Relaxed structures: K2NaSb

In K2NaSb, every Sb atom was replaced by P, As or Bi. Each began in the structure of K2NaSb, and the atoms and the lattice relaxed within its symmetry.

K2NaSb (F-43m), relaxed in HSE06 (VASP):
{"group": "F-43m", "cell": {"a": 8.127}, "sites": [["K", "4a", 0, 0, 0], ["K", "4c", 0.25, 0.25, 0.25], ["Na", "4b", 0, 0, 0.5], ["Sb", "4d", 0.25, 0.25, 0.75]]}

K2NaSb (F-43m), relaxed in PBEsol (VASP):
{"group": "F-43m", "cell": {"a": 8.041}, "sites": [["K", "4a", 0, 0, 0], ["K", "4c", 0.25, 0.25, 0.25], ["Na", "4b", 0, 0, 0.5], ["Sb", "4d", 0.25, 0.25, 0.75]]}

K2NaSb (F-43m), relaxed in LDA (GPAW):
{"group": "F-43m", "cell": {"a": 7.84}, "sites": [["K", "4a", 0, 0, 0], ["K", "4c", 0.25, 0.25, 0.25], ["Na", "4b", 0, 0, 0.5], ["Sb", "4d", 0.25, 0.25, 0.75]]}

K2NaP (F-43m), relaxed in HSE06 (VASP):
{"group": "F-43m", "cell": {"a": 7.573}, "sites": [["K", "4a", 0, 0, 0], ["K", "4c", 0.25, 0.25, 0.25], ["Na", "4b", 0, 0, 0.5], ["P", "4d", 0.25, 0.25, 0.75]]}

K2NaP (F-43m), relaxed in PBEsol (VASP):
{"group": "F-43m", "cell": {"a": 7.512}, "sites": [["K", "4a", 0, 0, 0], ["K", "4c", 0.25, 0.25, 0.25], ["Na", "4b", 0, 0, 0.5], ["P", "4d", 0.25, 0.25, 0.75]]}

K2NaP (F-43m), relaxed in LDA (GPAW):
{"group": "F-43m", "cell": {"a": 7.336}, "sites": [["K", "4a", 0, 0, 0], ["K", "4c", 0.25, 0.25, 0.25], ["Na", "4b", 0, 0, 0.5], ["P", "4d", 0.25, 0.25, 0.75]]}

K2NaAs (F-43m), relaxed in HSE06 (VASP):
{"group": "F-43m", "cell": {"a": 7.742}, "sites": [["As", "4d", 0.25, 0.25, 0.75], ["K", "4a", 0, 0, 0], ["K", "4c", 0.25, 0.25, 0.25], ["Na", "4b", 0, 0, 0.5]]}

K2NaAs (F-43m), relaxed in PBEsol (VASP):
{"group": "F-43m", "cell": {"a": 7.68}, "sites": [["As", "4d", 0.25, 0.25, 0.75], ["K", "4a", 0, 0, 0], ["K", "4c", 0.25, 0.25, 0.25], ["Na", "4b", 0, 0, 0.5]]}

K2NaAs (F-43m), relaxed in LDA (GPAW):
{"group": "F-43m", "cell": {"a": 7.49}, "sites": [["As", "4d", 0.25, 0.25, 0.75], ["K", "4a", 0, 0, 0], ["K", "4c", 0.25, 0.25, 0.25], ["Na", "4b", 0, 0, 0.5]]}

K2NaBi (F-43m), relaxed in HSE06 (VASP):
{"group": "F-43m", "cell": {"a": 8.272}, "sites": [["Bi", "4d", 0.25, 0.25, 0.75], ["K", "4a", 0, 0, 0], ["K", "4c", 0.25, 0.25, 0.25], ["Na", "4b", 0, 0, 0.5]]}

K2NaBi (F-43m), relaxed in PBEsol (VASP):
{"group": "F-43m", "cell": {"a": 8.188}, "sites": [["Bi", "4d", 0.25, 0.25, 0.75], ["K", "4a", 0, 0, 0], ["K", "4c", 0.25, 0.25, 0.25], ["Na", "4b", 0, 0, 0.5]]}

K2NaBi (F-43m), relaxed in LDA (GPAW):
{"group": "F-43m", "cell": {"a": 7.984}, "sites": [["Bi", "4d", 0.25, 0.25, 0.75], ["K", "4a", 0, 0, 0], ["K", "4c", 0.25, 0.25, 0.25], ["Na", "4b", 0, 0, 0.5]]}

K2NaBi (F-43m), held on the lattice of K2NaSb, relaxed in HSE06 (VASP):
{"group": "F-43m", "cell": {"a": 8.127}, "sites": [["Bi", "4d", 0.25, 0.25, 0.75], ["K", "4a", 0, 0, 0], ["K", "4c", 0.25, 0.25, 0.25], ["Na", "4b", 0, 0, 0.5]]}

K2NaBi (F-43m), held on the lattice of K2NaSb, relaxed in PBEsol (VASP):
{"group": "F-43m", "cell": {"a": 8.041}, "sites": [["Bi", "4d", 0.25, 0.25, 0.75], ["K", "4a", 0, 0, 0], ["K", "4c", 0.25, 0.25, 0.25], ["Na", "4b", 0, 0, 0.5]]}

K2NaBi (F-43m), held on the lattice of K2NaSb, relaxed in LDA (GPAW):
{"group": "F-43m", "cell": {"a": 7.84}, "sites": [["Bi", "4d", 0.25, 0.25, 0.75], ["K", "4a", 0, 0, 0], ["K", "4c", 0.25, 0.25, 0.25], ["Na", "4b", 0, 0, 0.5]]}
